Relaxed structures from a DFT study of Hf on As's site in As2Se3 (C2/m)

They can include metastable forms and reference structures, such as a clean host or a free molecule. Learned potentials proposed many of the starting structures, and made any amorphous part.

A periodic cell (As19HfSe30, charge +1), relaxed in r2SCAN+rVV10:
50
Lattice="-0.8078 0 9.4708 6.8407 -9.333 0.0162 6.8407 9.333 0.0162" pbc="T T T"
Se 5.081 -5.514 0.344
Se 5.078 5.52 0.344
Se 4.934 -1.813 0.363
Se 11.942 -0.002 0.39
Se 4.938 1.821 0.36
As 9.535 -3.757 1.335
As 9.538 3.763 1.338
As 2.582 -1.864 1.427
As 9.631 -0.001 1.358
As 2.583 1.875 1.424
Se 7.105 -3.668 2.668
Se 7.129 0.003 2.659
Se 7.112 3.676 2.676
Se 7.033 -7.464 2.884
Se 7.033 7.471 2.9
Se 3.404 -3.741 3.21
Se 3.327 0.005 3.244
Se 3.399 3.747 3.207
Se 10.302 -1.867 3.255
Se 10.306 1.866 3.262
As 7.988 -5.536 4.104
As 8.036 -1.838 4.064
As 8.04 1.84 4.067
As 7.994 5.542 4.114
Hf 1.192 0.009 4.582
As 4.756 -1.834 5.35
As 11.505 -0.003 5.272
As 4.872 -5.584 5.355
As 4.764 1.838 5.353
As 4.872 5.585 5.364
Se 2.423 -1.842 6.175
Se 2.432 1.852 6.174
Se 9.512 -3.679 6.318
Se 9.516 3.678 6.317
Se 9.393 0.002 6.422
Se 5.927 -7.572 6.566
Se 5.912 7.562 6.583
Se 5.768 -3.641 6.713
Se 5.714 0 6.697
Se 5.77 3.645 6.72
As 3.357 -3.786 8.249
As 10.254 -1.834 8.21
As 10.26 1.831 8.216
As 3.243 0.002 8.331
As 3.357 3.785 8.253
Se 7.965 -1.848 9.15
Se 7.974 1.852 9.148
Se 7.846 -5.547 9.239
Se 7.848 5.547 9.243
Se 0.921 0.002 9.255

A periodic cell (As19HfSe30, charge -1), relaxed in r2SCAN+rVV10:
50
Lattice="-0.8078 0 9.4708 6.8407 -9.333 0.0162 6.8407 9.333 0.0162" pbc="T T T"
Se 5.113 -5.435 0.342
Se 4.966 -1.767 0.335
Se 11.911 -0.002 0.338
Se 4.964 1.776 0.334
Se 5.108 5.439 0.349
As 9.613 -3.734 1.304
As 9.616 3.738 1.3
As 9.678 -0.003 1.374
As 2.554 -1.795 1.515
As 2.551 1.811 1.51
Se 7.155 -3.62 2.745
Se 7.163 3.626 2.749
Se 7.159 0.002 2.779
Se 7.088 -7.375 2.864
Se 7.095 7.376 2.874
Se 10.414 -1.861 3.19
Se 10.418 1.858 3.195
Se 3.482 -3.723 3.281
Se 3.204 0.005 3.263
Se 3.469 3.726 3.275
As 8.047 -5.502 4.142
As 8.169 -1.828 4.124
As 8.173 1.83 4.126
As 8.059 5.504 4.151
Hf 0.95 0.007 4.746
As 11.926 0 4.949
As 4.837 -5.541 5.287
As 4.654 -1.836 5.31
As 4.661 1.843 5.318
As 4.853 5.551 5.302
Se 2.332 -1.844 6.202
Se 2.338 1.852 6.203
Se 9.499 -3.652 6.261
Se 9.494 3.652 6.265
Se 5.937 -7.604 6.48
Se 5.928 7.598 6.492
Se 5.761 -3.603 6.63
Se 9.069 -0.001 6.63
Se 5.766 3.609 6.644
Se 5.53 0.002 6.76
As 10.129 -1.724 8.03
As 10.133 1.719 8.034
As 3.37 -3.721 8.339
As 3.22 0.002 8.293
As 3.368 3.726 8.341
Se 7.864 -5.545 9.238
Se 7.948 -1.912 9.208
Se 7.953 1.914 9.208
Se 7.868 5.543 9.241
Se 0.845 -0.002 9.38

A periodic cell (As19HfSe30, charge -3), relaxed in r2SCAN+rVV10:
50
Lattice="-0.8078 0 9.4708 6.8407 -9.333 0.0162 6.8407 9.333 0.0162" pbc="T T T"
Se 5.087 -5.413 0.325
Se 5.01 -1.745 0.33
Se 11.85 -0.032 0.301
Se 4.933 1.844 0.357
Se 4.99 5.474 0.381
As 9.459 -3.722 1.241
As 9.59 3.792 1.234
As 9.671 0.027 1.373
As 2.556 -1.823 1.596
As 2.463 1.817 1.575
Se 7.033 -3.595 2.744
Se 7.154 3.634 2.712
Se 7.091 0.039 2.776
Se 7.063 -7.461 2.868
Se 7.158 7.48 2.878
Se 10.311 -1.853 3.08
Se 10.409 1.847 3.098
Se 3.482 -3.761 3.247
Se 3.337 0.051 3.211
Se 3.319 3.756 3.2
As 7.928 -5.461 4.133
As 8.099 -1.812 4.073
As 8.197 1.858 4.063
As 8.102 5.477 4.107
Hf 1.079 0.03 4.745
As 12.084 -0.119 4.987
As 4.79 1.936 5.32
As 4.882 5.474 5.309
As 4.759 -1.661 5.379
As 5.262 -5.443 5.714
Se 9.462 -3.667 6.132
Se 2.497 1.911 6.129
Se 9.717 3.677 6.121
Se 2.431 -1.817 6.185
Se 9.137 0.022 6.532
Se 5.894 7.369 6.471
Se 6.333 -8.17 6.61
Se 5.642 0.128 6.744
Se 5.79 3.677 6.72
Se 5.781 -3.405 6.799
As 10.084 1.835 7.891
As 10.082 -1.701 8.026
As 3.385 -3.642 8.344
As 3.201 0.044 8.393
As 3.287 3.733 8.359
Se 7.873 -1.894 9.118
Se 7.962 1.995 9.061
Se 7.783 -5.59 9.159
Se 7.844 5.634 9.236
Se 0.853 -0.049 9.406

A periodic cell (As19HfSe30, charge -2, atomic moments summing to 0.6 μB), relaxed in r2SCAN+rVV10:
50
Lattice="-0.8078 0 9.4708 6.8407 -9.333 0.0162 6.8407 9.333 0.0162" pbc="T T T"
Se 5.115 -5.424 0.335
Se 4.976 -1.749 0.349
Se 11.887 -0.021 0.319
Se 4.938 1.822 0.347
Se 5.053 5.466 0.368
As 9.524 -3.718 1.262
As 9.601 3.762 1.26
As 9.685 0.018 1.379
As 2.494 1.824 1.538
As 2.558 -1.808 1.572
Se 7.097 -3.604 2.733
Se 7.169 3.634 2.715
Se 7.135 0.033 2.779
Se 7.07 -7.432 2.859
Se 7.121 7.44 2.884
Se 10.359 -1.863 3.108
Se 10.417 1.86 3.136
Se 3.479 -3.706 3.243
Se 3.272 0.038 3.239
Se 3.392 3.745 3.227
As 8.005 -5.495 4.118
As 8.145 -1.825 4.088
As 8.198 1.857 4.09
As 8.084 5.507 4.117
Hf 1.02 0.027 4.76
As 12.026 -0.071 4.958
As 4.694 -1.725 5.337
As 4.745 1.906 5.314
As 4.915 5.514 5.318
As 5.072 -5.408 5.47
Se 9.507 -3.655 6.188
Se 2.375 -1.823 6.201
Se 2.44 1.884 6.157
Se 9.646 3.684 6.196
Se 6.178 -7.923 6.515
Se 5.917 7.48 6.494
Se 9.127 0.01 6.573
Se 5.792 -3.44 6.709
Se 5.592 0.079 6.732
Se 5.793 3.65 6.705
As 10.097 -1.736 8.011
As 10.146 1.744 7.981
As 3.372 -3.679 8.355
As 3.203 0.034 8.357
As 3.327 3.736 8.351
Se 7.981 1.948 9.127
Se 7.822 -5.57 9.181
Se 7.902 -1.896 9.157
Se 7.863 5.592 9.219
Se 0.858 -0.002 9.364

A periodic cell (As19HfSe30, atomic moments summing to 0.6 μB), relaxed in r2SCAN+rVV10:
50
Lattice="-0.8078 0 9.4708 6.8407 -9.333 0.0162 6.8407 9.333 0.0162" pbc="T T T"
Se 5.103 -5.445 0.357
Se 4.941 -1.781 0.357
Se 11.947 -0.002 0.371
Se 4.942 1.79 0.357
Se 5.098 5.449 0.363
As 9.599 -3.762 1.298
As 9.603 3.765 1.296
As 9.678 -0.004 1.366
As 2.547 -1.818 1.513
As 2.546 1.833 1.508
Se 7.119 -3.629 2.71
Se 7.146 0.002 2.697
Se 7.129 3.634 2.717
Se 7.048 -7.391 2.863
Se 7.054 7.393 2.877
Se 10.367 -1.856 3.238
Se 10.373 1.85 3.248
Se 3.444 -3.734 3.261
Se 3.187 0.006 3.273
Se 3.43 3.738 3.254
As 8.01 -5.497 4.118
As 8.093 -1.828 4.084
As 8.098 1.828 4.088
As 8.023 5.499 4.129
Hf 0.942 0.008 4.708
As 11.718 0.003 5.049
As 4.849 -5.542 5.297
As 4.697 -1.804 5.334
As 4.706 1.813 5.341
As 4.867 5.553 5.313
Se 2.364 -1.83 6.18
Se 2.371 1.839 6.179
Se 9.526 -3.654 6.285
Se 9.521 3.655 6.29
Se 5.957 -7.616 6.485
Se 9.308 0 6.547
Se 5.946 7.607 6.499
Se 5.743 -3.607 6.667
Se 5.649 0.003 6.743
Se 5.75 3.613 6.681
As 10.226 -1.762 8.098
As 10.232 1.757 8.104
As 3.36 -3.732 8.315
As 3.218 0.002 8.325
As 3.359 3.735 8.316
Se 7.846 -5.537 9.248
Se 7.999 -1.871 9.155
Se 8.006 1.873 9.155
Se 0.874 -0.002 9.343
Se 7.848 5.534 9.253

A periodic cell (As19HfSe30, charge +1), relaxed in r2SCAN+rVV10:
50
Lattice="-0.8078 0 9.4708 6.8407 -9.333 0.0162 6.8407 9.333 0.0162" pbc="T T T"
Se 5.014 -5.651 0.333
Se 5.124 -1.895 0.306
Se 5.138 1.854 0.289
Se 5.047 5.625 0.308
Se 11.854 -0.004 0.36
As 9.543 -3.686 1.282
As 2.79 -1.911 1.324
As 9.538 -0.003 1.321
As 2.813 1.847 1.306
As 9.522 3.686 1.316
Se 7.131 -7.467 2.715
Se 7.058 -3.808 2.676
Se 7.005 -0.024 2.666
Se 7.013 3.748 2.668
Se 7.103 7.451 2.704
Se 3.426 -3.764 3.221
Se 10.224 -1.871 3.244
Se 10.207 1.853 3.226
Se 3.469 -0.033 3.254
Se 3.487 3.712 3.31
As 7.96 -1.898 4.027
As 7.942 1.856 4.026
As 8.05 -5.634 4.128
As 1.206 -0.018 4.061
As 8.017 5.593 4.088
As 4.703 1.971 5.264
As 4.84 -5.636 5.42
As 4.812 -1.929 5.399
As 11.681 -0.001 5.431
As 4.798 5.637 5.376
Se 2.572 -1.882 6.342
Se 9.442 -0.009 6.317
Se 2.543 1.844 6.348
Se 9.447 3.708 6.341
Se 9.431 -3.721 6.357
Se 5.801 3.737 6.646
Se 5.734 -0.003 6.694
Se 5.813 -7.491 6.791
Se 5.833 -3.768 6.753
Se 5.802 7.483 6.779
Hf 3.448 -0.021 8.11
As 3.384 -3.847 8.194
As 10.222 -1.84 8.167
As 10.194 1.818 8.171
As 3.4 3.824 8.169
Se 7.929 -5.622 9.202
Se 7.873 -1.903 9.183
Se 1.087 0.007 9.23
Se 7.86 1.835 9.163
Se 7.904 5.599 9.187

A periodic cell (As19HfSe30, charge -1), relaxed in r2SCAN+rVV10:
50
Lattice="-0.8078 0 9.4708 6.8407 -9.333 0.0162 6.8407 9.333 0.0162" pbc="T T T"
Se 5.118 -1.96 0.331
Se 5.145 1.79 0.261
Se 4.931 5.641 0.338
Se 4.923 -5.675 0.382
Se 11.731 -0.032 0.382
As 2.779 -1.867 1.245
As 9.451 -3.792 1.315
As 9.406 -0.018 1.325
As 2.863 1.725 1.262
As 9.453 3.783 1.396
Se 7.111 -7.516 2.691
Se 6.96 -3.83 2.699
Se 6.938 -0.009 2.713
Se 6.962 3.809 2.692
Se 7.089 7.497 2.735
Se 3.417 3.77 3.149
Se 3.43 -3.769 3.16
Se 10.117 -1.877 3.176
Se 3.523 -0.039 3.192
Se 10.153 1.858 3.182
As 8.026 -5.66 4.048
As 7.868 -1.914 4.04
As 1.275 -0.01 4.041
As 7.904 1.887 4.005
As 8.033 5.645 4.068
As 4.937 2.228 5.334
As 11.655 -0.023 5.404
As 4.782 5.767 5.371
As 4.908 -5.705 5.488
As 5.152 -1.95 6.071
Se 2.74 -1.904 6.197
Se 9.392 -3.738 6.324
Se 9.397 -0.004 6.256
Se 2.726 1.843 6.3
Se 9.45 3.674 6.303
Se 5.982 0.562 6.655
Se 5.852 4.03 6.703
Se 5.806 -7.618 6.767
Se 5.771 7.527 6.773
Se 5.855 -4.173 7.053
Hf 3.777 -0.188 7.902
As 3.353 -3.939 8.214
As 10.072 -1.861 8.198
As 10.057 1.781 8.203
As 3.353 3.767 8.176
Se 7.92 -5.711 9.15
Se 7.77 -1.886 9.121
Se 1.296 -0.041 9.059
Se 7.786 1.869 9.16
Se 7.841 5.603 9.177

A periodic cell (As19HfSe30, charge -1), relaxed in r2SCAN+rVV10:
50
Lattice="-0.8078 0 9.4708 6.8407 -9.333 0.0162 6.8407 9.333 0.0162" pbc="T T T"
Se 5.084 -1.868 0.234
Se 5.084 1.871 0.238
Se 4.981 -5.638 0.276
Se 11.847 0.042 0.329
Se 5.043 5.632 0.313
As 2.748 1.917 1.245
As 9.511 3.699 1.205
As 2.776 -1.887 1.401
As 9.621 -3.556 1.484
As 9.596 -0.094 1.502
Se 6.966 -3.761 2.652
Se 6.954 0.011 2.677
Se 7.164 -7.461 2.805
Se 7.043 3.752 2.768
Se 7.215 7.469 2.779
Se 10.356 -1.833 3.075
Se 3.536 -3.741 3.237
Se 3.584 -0.002 3.252
Se 10.242 1.84 3.28
Se 3.487 3.791 3.322
As 8.047 -5.56 4.117
As 1.354 -0.021 4.142
As 7.974 1.86 4.068
As 7.322 -1.889 4.178
As 8.155 5.606 4.189
As 4.959 -1.913 5.096
As 4.728 1.954 5.324
As 4.793 -5.625 5.371
As 11.569 0.012 5.431
As 4.717 5.641 5.412
Se 2.503 1.881 6.287
Se 9.393 3.729 6.261
Se 9.347 -3.69 6.403
Se 9.347 -0.02 6.372
Se 2.341 -1.819 6.484
Se 5.763 -7.487 6.739
Se 5.769 -3.729 6.667
Se 5.662 -0.008 6.668
Se 5.768 3.785 6.677
Se 5.725 7.501 6.769
As 3.295 -3.675 8.064
Hf 3.293 -0.026 8.06
As 10.146 -1.809 8.181
As 10.125 1.829 8.225
As 3.31 3.879 8.232
Se 7.824 1.945 9.138
Se 7.872 -5.671 9.19
Se 7.858 -1.87 9.261
Se 1.02 0.034 9.326
Se 7.865 5.641 9.254

A periodic cell (As19HfSe30, charge -1), relaxed in r2SCAN+rVV10:
50
Lattice="-0.8078 0 9.4708 6.8407 -9.333 0.0162 6.8407 9.333 0.0162" pbc="T T T"
Se 5.157 -1.886 0.233
Se 5.011 -5.642 0.301
Se 5.095 1.81 0.34
Se 5.06 5.653 0.277
Se 11.85 0.067 0.416
As 2.775 1.837 1.18
As 9.484 3.675 1.303
As 9.592 -3.757 1.377
As 9.581 -0.048 1.36
As 2.91 -1.98 1.567
Se 7.14 -3.742 2.66
Se 6.981 3.747 2.731
Se 7.076 -7.469 2.84
Se 7.019 -0.032 2.782
Se 7.143 7.449 2.768
Se 10.313 -1.867 3.21
Se 3.504 3.763 3.201
Se 3.693 -3.693 3.255
Se 3.498 0.016 3.325
Se 10.227 1.864 3.31
As 8.125 -5.586 4.096
As 8.052 -1.895 4.066
As 1.234 0.019 4.147
As 7.973 1.869 4.103
As 7.63 5.592 4.311
As 4.496 -2.134 5.01
As 5.256 5.629 5.204
As 4.676 -5.715 5.397
As 11.589 -0.021 5.419
As 4.853 1.905 5.446
Se 9.355 -0.026 6.321
Se 2.571 1.891 6.32
Se 2.478 -1.859 6.361
Se 9.324 3.698 6.388
Se 5.672 -3.789 6.545
Se 9.242 -3.682 6.535
Se 5.734 0.09 6.749
Se 5.727 -7.534 6.809
Se 5.845 3.82 6.75
Se 5.796 7.49 6.75
As 10.097 -1.93 8.096
Hf 3.449 0.038 8.104
As 3.309 3.989 8.056
As 3.382 -3.786 8.184
As 10.199 1.814 8.248
Se 7.884 -5.615 9.235
Se 1.108 -0.02 9.222
Se 7.852 -1.836 9.255
Se 7.834 1.896 9.261
Se 7.918 5.627 9.31

A periodic cell (As39HfSe60, charge +1), relaxed in r2SCAN+rVV10:
100
Lattice="-13.6814 0 -0.0324 -6.0329 9.333 -9.487 -6.0329 -9.333 -9.487" pbc="T T T"
Se -13.883 0.002 -18.643
As -16.221 0.003 -17.673
Se -11.844 -1.862 -16.257
Se -11.841 1.869 -16.251
Se -18.678 0 -16.238
Se -15.427 -1.861 -15.813
Se -22.286 -0.002 -15.822
Se -15.433 1.867 -15.812
As -10.864 -3.749 -14.894
As -17.662 -1.872 -14.88
As -10.852 0.001 -14.889
As -17.667 1.871 -14.878
As -10.863 3.749 -14.879
As -20.959 -1.92 -13.68
As -21.003 1.952 -13.734
As -14.078 -3.736 -13.603
As -14.08 0.002 -13.593
As -14.081 3.736 -13.598
Se -16.315 -3.732 -12.68
Se -16.322 -0.002 -12.678
Se -16.321 3.732 -12.678
Se -9.489 -5.606 -12.648
Se -9.476 -1.859 -12.637
Se -9.486 1.853 -12.636
Se -9.502 5.616 -12.643
Se -19.921 -3.751 -12.31
Se -19.983 0.003 -12.294
Se -19.937 3.759 -12.346
Se -13.082 -5.601 -12.234
Se -13.087 -1.862 -12.215
Se -13.088 1.865 -12.215
Se -13.087 5.6 -12.228
Hf -8.636 -0.006 -10.865
As -8.717 -7.492 -10.797
As -15.541 -5.602 -10.818
As -8.701 -3.821 -10.789
As -15.53 -1.865 -10.824
As -15.54 1.867 -10.821
As -8.702 3.82 -10.801
As -15.543 5.598 -10.819
As -8.718 7.492 -10.799
Se -11.052 -7.467 -9.819
Se -17.882 -5.598 -9.839
Se -11.03 -3.738 -9.823
Se -17.89 -1.88 -9.839
Se -11.03 0.004 -9.812
Se -17.893 1.872 -9.845
Se -11.028 3.741 -9.822
Se -17.889 5.603 -9.843
Se -11.052 7.471 -9.816
Se -14.675 -7.467 -9.186
Se -7.838 -5.619 -9.169
Se -14.674 -3.725 -9.193
Se -7.805 -1.873 -9.198
Se -14.687 0.003 -9.179
Se -7.803 1.873 -9.209
Se -14.68 3.729 -9.19
Se -7.837 5.62 -9.179
Se -14.678 7.464 -9.187
As -17.011 -7.469 -8.22
As -10.181 -5.616 -8.173
As -17.019 -3.703 -8.24
As -10.147 -1.867 -8.197
As -17.014 0.01 -8.212
As -10.145 1.873 -8.2
As -17.021 3.722 -8.229
As -10.178 5.619 -8.173
As -17.017 7.463 -8.222
Se -12.633 -5.6 -6.772
Se -5.802 -3.741 -6.768
Se -12.609 -1.87 -6.774
Se -5.824 0.003 -6.767
Se -12.605 1.879 -6.773
Se -5.812 3.739 -6.776
Se -12.625 5.602 -6.774
Se -16.258 1.865 -6.352
Se -16.24 -5.607 -6.279
Se -9.4 -3.734 -6.32
Se -16.257 -1.855 -6.347
Se -9.376 0.002 -6.323
Se -9.394 3.74 -6.315
Se -16.251 5.601 -6.317
As -11.631 -3.73 -5.386
As -4.817 -1.856 -5.4
As -11.612 0.003 -5.399
As -4.818 1.861 -5.402
As -11.623 3.735 -5.383
As -14.927 -3.692 -4.173
As -14.907 3.709 -4.16
As -8.054 -1.867 -4.122
As -14.899 0.006 -4.146
As -8.053 1.867 -4.123
Se -10.292 -1.866 -3.193
Se -3.462 0.005 -3.179
Se -10.29 1.868 -3.193
Se -13.904 -1.852 -2.779
Se -13.897 1.861 -2.775
Se -7.059 -0.002 -2.744
As -9.504 -0.003 -1.331
Se -11.851 0.008 -0.341

A periodic cell (As39HfSe60, charge -1), relaxed in r2SCAN+rVV10:
100
Lattice="-13.6814 0 -0.0324 -6.0329 9.333 -9.487 -6.0329 -9.333 -9.487" pbc="T T T"
Se -13.907 0.04 -18.642
As -16.22 -0.026 -17.694
Se -11.844 -1.864 -16.278
Se -11.861 1.873 -16.258
Se -18.715 -0.001 -16.211
Se -15.455 -1.864 -15.834
Se -22.294 0.006 -15.849
Se -15.454 1.844 -15.761
As -10.855 -3.735 -14.882
As -17.697 -1.872 -14.886
As -10.86 0 -14.915
As -10.844 3.752 -14.92
As -17.676 1.858 -14.845
As -21.023 -1.928 -13.732
As -21.001 1.928 -13.727
As -14.152 3.643 -13.652
As -14.085 -3.722 -13.614
As -14.094 -0.015 -13.599
Se -9.557 -5.597 -12.688
Se -16.323 -3.712 -12.654
Se -16.339 -0.018 -12.672
Se -9.516 1.854 -12.689
Se -16.376 3.698 -12.667
Se -9.516 -1.832 -12.642
Se -9.693 5.638 -12.522
Se -19.965 -3.744 -12.367
Se -13.203 5.561 -12.429
Se -20.037 0.023 -12.31
Se -19.958 3.762 -12.322
Se -13.084 -5.53 -12.237
Se -13.075 -1.856 -12.235
Se -13.106 1.829 -12.233
As -8.839 3.947 -10.969
As -15.541 5.596 -10.911
As -8.869 7.4 -10.937
As -8.691 -7.502 -10.776
As -15.53 -5.587 -10.83
As -8.702 -3.778 -10.766
As -15.529 -1.884 -10.8
Hf -8.687 0.038 -10.829
As -15.566 1.863 -10.823
Se -17.881 -5.595 -9.862
Se -17.899 5.609 -9.877
Se -11.083 -7.402 -9.753
Se -17.876 -1.884 -9.844
Se -11.052 0.005 -9.817
Se -17.905 1.886 -9.839
Se -11.107 3.721 -9.793
Se -11.134 7.512 -9.787
Se -10.996 -3.722 -9.698
Se -7.755 -1.889 -9.268
Se -14.668 7.477 -9.261
Se -14.683 -7.485 -9.215
Se -7.827 -5.637 -9.22
Se -14.647 -3.73 -9.2
Se -7.826 1.84 -9.202
Se -14.692 3.738 -9.215
Se -7.914 5.633 -9.238
Se -14.697 0.012 -9.146
As -17.017 -7.492 -8.271
As -10.175 1.853 -8.346
As -17.025 3.742 -8.264
As -17.026 7.509 -8.315
As -10.19 -5.653 -8.168
As -17.014 -3.736 -8.217
As -17.004 -0.011 -8.197
As -10.203 5.601 -8.16
As -10.001 -1.992 -7.931
Se -5.748 -3.734 -6.834
Se -5.822 3.764 -6.769
Se -12.683 -5.614 -6.75
Se -12.608 -1.866 -6.743
Se -5.841 -0.003 -6.747
Se -12.65 1.862 -6.708
Se -12.684 5.606 -6.746
Se -16.247 -1.856 -6.373
Se -16.237 -5.599 -6.325
Se -9.187 -3.691 -6.294
Se -16.279 1.866 -6.346
Se -9.427 3.772 -6.323
Se -16.235 5.609 -6.286
Se -9.373 0.028 -6.225
As -4.804 -1.852 -5.413
As -4.834 1.887 -5.387
As -11.637 3.735 -5.377
As -11.623 0.021 -5.334
As -12.103 -3.737 -5.2
As -8.325 -2.046 -4.47
As -14.504 -3.697 -4.348
As -14.977 -0.007 -4.173
As -15.003 3.724 -4.205
As -8.01 1.874 -4.101
Se -10.387 -1.895 -3.217
Se -3.545 -0.008 -3.225
Se -10.29 1.903 -3.216
Se -13.933 -1.841 -2.795
Se -13.987 1.838 -2.774
Se -7.101 0.091 -2.738
As -9.403 -0.009 -1.438
Se -11.881 0.004 -0.356

A periodic cell (As39HfSe60, charge -1), relaxed in r2SCAN+rVV10:
100
Lattice="-13.6814 0 -0.0324 -6.0329 9.333 -9.487 -6.0329 -9.333 -9.487" pbc="T T T"
Se -13.835 0.024 -18.699
As -16.101 -0.092 -17.494
Se -11.769 -1.858 -16.271
Se -18.667 0.017 -16.183
Se -11.827 1.864 -16.222
Se -15.242 -1.841 -15.937
Se -22.247 -0.01 -15.833
Se -15.386 1.841 -15.706
As -10.807 -0.001 -14.885
As -10.787 -3.739 -14.849
As -17.62 1.873 -14.801
As -10.847 3.75 -14.842
As -18.063 -1.852 -14.66
As -20.443 -1.876 -13.793
As -20.996 1.937 -13.709
As -14.089 -3.731 -13.568
As -14.107 0.019 -13.562
As -14.077 3.736 -13.586
Se -9.503 -5.554 -12.713
Se -9.498 1.825 -12.665
Se -9.533 5.623 -12.658
Se -16.316 -3.707 -12.62
Se -16.329 -0.001 -12.602
Se -16.314 3.733 -12.644
Se -9.629 -1.83 -12.511
Se -19.958 3.751 -12.316
Se -13.059 -5.578 -12.232
Se -19.907 -3.738 -12.249
Se -19.979 0.018 -12.23
Se -13.074 1.858 -12.218
Se -13.075 5.605 -12.235
Se -13.126 -1.847 -12.139
As -8.821 -3.611 -10.942
Hf -8.737 -0.063 -10.882
As -15.538 -5.581 -10.777
As -15.496 -1.854 -10.802
As -15.549 1.865 -10.772
As -8.737 3.805 -10.75
As -15.507 5.617 -10.78
As -8.725 7.502 -10.79
As -8.71 -7.441 -10.72
Se -11.042 -7.396 -9.803
Se -17.865 -5.596 -9.825
Se -17.904 -1.878 -9.785
Se -17.879 1.874 -9.824
Se -11.052 3.688 -9.794
Se -17.863 5.607 -9.825
Se -11.072 -3.719 -9.717
Se -11.073 0.032 -9.678
Se -11.013 7.485 -9.721
Se -7.822 1.882 -9.256
Se -7.841 -5.646 -9.169
Se -7.823 -1.863 -9.204
Se -7.795 5.608 -9.228
Se -14.635 7.477 -9.179
Se -14.653 -7.456 -9.144
Se -14.67 -3.724 -9.144
Se -14.68 0.012 -9.131
Se -14.657 3.745 -9.139
As -16.979 -7.484 -8.183
As -10.161 -5.626 -8.243
As -17.027 -3.688 -8.215
As -17.02 0.007 -8.188
As -10.191 1.922 -8.231
As -16.987 3.76 -8.177
As -17.018 7.469 -8.185
As -10.135 -1.871 -8.095
As -10.059 5.761 -7.991
Se -12.618 -5.616 -6.679
Se -5.792 -3.738 -6.718
Se -12.572 -1.866 -6.693
Se -5.798 0.01 -6.711
Se -12.551 1.92 -6.69
Se -5.775 3.75 -6.722
Se -12.612 5.62 -6.69
Se -16.21 5.619 -6.353
Se -16.238 -1.854 -6.341
Se -16.227 1.879 -6.318
Se -16.225 -5.615 -6.242
Se -9.363 -3.728 -6.244
Se -9.332 0.007 -6.237
Se -9.319 3.799 -6.212
As -11.596 -3.75 -5.319
As -4.778 -1.848 -5.335
As -11.559 0.027 -5.318
As -4.779 1.875 -5.342
As -11.543 3.769 -5.288
As -14.947 -3.702 -4.153
As -14.908 3.751 -4.161
As -8.078 -1.86 -4.146
As -14.92 0.029 -4.142
As -8.042 1.882 -4.117
Se -3.483 0.01 -3.205
Se -10.277 1.885 -3.174
Se -10.289 -1.858 -3.139
Se -13.905 -1.843 -2.793
Se -7.041 0.006 -2.759
Se -13.899 1.896 -2.791
As -9.467 -0.009 -1.297
Se -11.821 0.021 -0.334

A periodic cell (As19HfSe30, charge -1), relaxed in r2SCAN+rVV10:
50
Lattice="-0.8078 0 9.4708 6.8407 -9.333 0.0162 6.8407 9.333 0.0162" pbc="T T T"
Se 5.123 -1.772 0.242
Se 4.912 -5.606 0.34
Se 5.11 1.993 0.32
Se 11.713 0.067 0.374
Se 4.918 5.712 0.363
As 2.845 -1.694 1.243
As 2.771 1.896 1.222
As 9.381 0.042 1.311
As 9.425 3.821 1.314
As 9.448 -3.745 1.372
Se 7.097 -7.458 2.72
Se 6.976 -3.766 2.692
Se 6.93 0.025 2.718
Se 6.944 3.838 2.703
Se 7.117 7.54 2.685
Se 3.403 -3.76 3.133
Se 3.406 3.813 3.137
Se 10.145 -1.829 3.169
Se 3.499 0.06 3.175
Se 10.1 1.899 3.162
As 7.913 -1.848 4.027
As 1.263 0.044 4.036
As 7.86 1.929 4.041
As 8.015 5.675 4.041
As 8.025 -5.607 4.07
As 4.9 -2.209 5.33
As 4.762 -5.734 5.39
As 11.632 0.052 5.41
As 4.889 5.737 5.472
As 5.14 1.965 6.053
Se 9.371 0.034 6.25
Se 2.718 1.922 6.206
Se 9.437 -3.648 6.306
Se 2.698 -1.815 6.296
Se 9.363 3.767 6.316
Se 5.96 -0.524 6.643
Se 5.829 -3.986 6.717
Se 5.767 -7.498 6.773
Se 5.795 7.64 6.761
Se 5.838 4.193 7.045
Hf 3.752 0.217 7.896
As 3.322 -3.744 8.168
As 10.043 -1.749 8.194
As 10.056 1.896 8.201
As 3.347 3.963 8.206
Se 1.283 0.066 9.04
Se 7.767 -1.837 9.134
Se 7.753 1.904 9.115
Se 7.888 5.734 9.14
Se 7.828 -5.577 9.171
